Tetragonal Ti2ZrZn from first principles

This crystal was derived from Sc2ZrZn (P4mm) by replacing Sc by Ti.

How was it computed?
Structure relaxed by r2SCAN in our DFT code. Relaxed separately: PBEsol (our DFT code).

Computing times, on virtual CPUs of a shared AMD EPYC server
Method | k-points | One run
r2SCAN (our DFT code) | 12×12×5 | 35 s on 1 CPU
PBEsol (our DFT code) | 12×12×5 | 31 s on 1 CPU
r2SCAN+SOC (our DFT code) | 12×12×5 | 56 s on 1 CPU
HSE06 (our DFT code) | 10×10×4 | 64 s on 2 CPUs
One run is the wall time to compute the 4-atom cell from scratch, at fixed geometry with those k-points, plus any analysis of its bands, orbitals and charges, which differs between methods.

The plasma energy is the unscreened one, from the bands' slopes on the Fermi surface, which was sampled on a fine grid of its own, and not on the k-mesh. It is not the plasmon's energy, which is shifted by transitions between bands. Among metals that have been measured, Drude fits to optical data mostly come within 10% of such values for simple and noble metals. They are up to about 40% lower for transition metals and their compounds, and lower still for strongly correlated ones. The mean over directions is a root mean square. The resistivity is only the part that phonons cause in a perfect, ordered crystal, by the Boltzmann equation with harmonic phonons and no thermal expansion. In tests, half of 74 compounds measured 1.1 to 2 times r2SCAN's value, or 1.2 to 2.1 times PBEsol's, in part from their defects. A quarter measured more, carbides often several times as much, and a few about a third less than was computed. With a mean free path under about 3 nm a real metal's resistivity begins to saturate. That is left out, and may be why PBEsol puts titanium's and vanadium's about 25% high. Vanadium's is 60% high in r2SCAN, which makes its coupling too strong. The mean over directions is the inverse of the mean conductivity, and is near a polycrystal's value.

What does the calculation predict?
Property | Method and value
Formation energy (eV/atom) | r2SCAN gives −0.116, PBEsol gives −0.111
Volume per atom (Å³) | r2SCAN gives 17.88, PBEsol gives 17.31
Resistivity from phonons at 300 K (mean over directions), in μΩ cm | r2SCAN gives 60.1, PBEsol gives 53.6
Drude plasma energy (mean over directions), in eV | r2SCAN gives 3.83, PBEsol gives 3.85

It has no band gap in r2SCAN, and the states at the Fermi level are mainly Ti d and Zr d. It has none in HSE06 either. TM in the program VASP has no result, as its relaxation didn't settle in 14 steps.

What is known of its stability?
At 0 K, r2SCAN finds no imaginary vibration in a supercell of 128 atoms.

Where are the atoms?
data_Ti2ZrZn
_symmetry_space_group_name_H-M 'P4mm'
_symmetry_Int_Tables_number 99
_cell_length_a 3.043
_cell_length_b 3.043
_cell_length_c 7.724
_cell_angle_alpha 90
_cell_angle_beta 90
_cell_angle_gamma 90
loop_
_atom_site_label
_atom_site_fract_x
_atom_site_fract_y
_atom_site_fract_z
Ti1 0 0 0.0255
Ti2 0.5 0.5 0.2659
Zn1 0.5 0.5 0.8061
Zr1 0 0 0.5466